Relaxed structures: V4CrMn3

In V4CrMn3, every V atom was replaced by Mo or W. Each began in the structure of V4CrMn3, and the atoms and the lattice relaxed within its symmetry.

V4CrMn3 (P4/mmm), relaxed in PBEsol (GPAW):
{"group": "P4/mmm", "cell": {"a": 2.854, "c": 11.435}, "sites": [["Cr", "1c", 0.5, 0.5, 0], ["Mn", "1d", 0.5, 0.5, 0.5], ["Mn", "2h", 0.5, 0.5, 0.2518], ["V", "2g", 0, 0, 0.1262], ["V", "2g", 0, 0, 0.3755]]}

Mo4CrMn3 (P4/mmm), held on the lattice of V4CrMn3, relaxed in r2SCAN (VASP):
{"group": "P4/mmm", "cell": {"a": 2.864, "c": 11.483}, "sites": [["Cr", "1c", 0.5, 0.5, 0], ["Mn", "1d", 0.5, 0.5, 0.5], ["Mn", "2h", 0.5, 0.5, 0.2512], ["Mo", "2g", 0, 0, 0.1247], ["Mo", "2g", 0, 0, 0.376]]}

Mo4CrMn3 (P4/mmm), held on the lattice of V4CrMn3, relaxed in PBEsol (GPAW):
{"group": "P4/mmm", "cell": {"a": 2.854, "c": 11.435}, "sites": [["Cr", "1c", 0.5, 0.5, 0], ["Mn", "1d", 0.5, 0.5, 0.5], ["Mn", "2h", 0.5, 0.5, 0.2509], ["Mo", "2g", 0, 0, 0.1246], ["Mo", "2g", 0, 0, 0.3759]]}
